ZrTa7Al4C4 (Cm)

ZrTa7Al4C4 was built from Ta2AlC (P63/mmc) by replacing 12.5% of the Ta by Zr in an ordered pattern.

r2SCAN: meta-GGA DFT, gave the structure
SevenNet-0: machine-learned potential, relaxed for itself

Computing times, on virtual CPUs of a shared AMD EPYC server
Method | k-points | One run
r2SCAN | 9×9×9 | 4.8 min on 4 CPUs
HSE06 | 9×9×9 | 2.7 min on 16 CPUs
SevenNet-0 | n/a | under 1 s on 1 CPU
One run is the wall time to compute the 16-atom cell from scratch, at fixed geometry with those k-points, plus any analysis of its bands, orbitals and charges, which differs between methods.

The formation energy's elemental references include diamond-cubic C. The density of states is a broadened average over interpolated bands, and can be 20% or more from the value at the Fermi level itself.

Property | Method and value
Formation energy (eV/atom) | r2SCAN gives −0.642, SevenNet-0 gives −0.590
Volume per atom (Å³) | r2SCAN gives 14.59, SevenNet-0 gives 14.88
Bulk modulus (GPa) | SevenNet-0 gives 157
Density of states within 0.4 eV of E_F (states/eV per atom) | r2SCAN gives 0.30

It has no band gap in r2SCAN, and the states at the Fermi level are mainly Ta d. It has none in HSE06 either.

At 0 K, SevenNet-0 finds no imaginary vibration in a supercell of 64 atoms. Its r2SCAN energy of mixing from Ta2AlC and Zr2AlC in the P63/mmc structure is −5 meV/atom.

The crystal is monoclinic, Cm (No. 8), with a = 28.537 Å, b = 3.100 Å, c = 5.376 Å, β = 100.8°. Its sites are C 2a (0.0006, 0, 0.002), 2a (0.5007, 0, 0.500), 2a (0.2483, 0, 0.253), 2a (0.7475, 0, 0.743); Al 2a (0.1245, 0, 0.792), 2a (0.6244, 0, 0.289), 2a (0.8776, 0, 0.223), 2a (0.3761, 0, 0.699); Zr 2a (0.2963, 0, 0.962); Ta 2a (0.7931, 0, 0.461), 2a (0.7045, 0, 0.038), 2a (0.2034, 0, 0.537), 2a (0.5450, 0, 0.879), 2a (0.0450, 0, 0.378), 2a (0.4557, 0, 0.122), 2a (0.9571, 0, 0.624).